Relaxed structures: CoAl

One point defect at a time was put into CoAl: Co-on-Al antisite; Al-on-Co antisite. The perfect cell has 32 atoms. Its lattice was held, and the atoms relaxed.

A neutral Co-on-Al antisite in CoAl (P213), 32-atom cell, spin-polarized, relaxed in PBE (VASP):
{"group": "R3", "cell": {"a": 12.987, "c": 7.953}, "sites": [["Al", "9b", 0.0006, 0.4996, 0.0927], ["Al", "9b", 0.0194, 0.3847, 0.6324], ["Al", "9b", 0.021, 0.8849, 0.6365], ["Al", "9b", 0.0302, 0.8116, 0.9691], ["Al", "9b", 0.1868, 0.7179, 0.9669], ["Co", "3a", 0, 0, 0.103], ["Co", "3a", 0, 0, 0.3998], ["Co", "9b", 0.0008, 0.5002, 0.393], ["Co", "9b", 0.0462, 0.1971, 0.1963], ["Co", "9b", 0.0482, 0.7018, 0.2012], ["Co", "9b", 0.1269, 0.0124, 0.8754], ["Co", "9b", 0.1546, 0.4519, 0.2022]]}

A neutral Al-on-Co antisite in CoAl (P213), 32-atom cell, spin-polarized, relaxed in PBE (VASP):
{"group": "R3", "cell": {"a": 12.987, "c": 7.953}, "sites": [["Al", "3a", 0, 0, 0.5785], ["Al", "3a", 0, 0, 0.8987], ["Al", "9b", 0.0029, 0.5004, 0.5893], ["Al", "9b", 0.0166, 0.382, 0.1376], ["Al", "9b", 0.0192, 0.8783, 0.1505], ["Al", "9b", 0.0296, 0.8128, 0.4713], ["Al", "9b", 0.1804, 0.7227, 0.4646], ["Co", "9b", 0.0443, 0.195, 0.6987], ["Co", "9b", 0.0468, 0.6994, 0.7002], ["Co", "9b", 0.1368, 0.0124, 0.3689], ["Co", "9b", 0.1604, 0.4614, 0.7014], ["Co", "9b", 0.1641, 0.3337, 0.225]]}
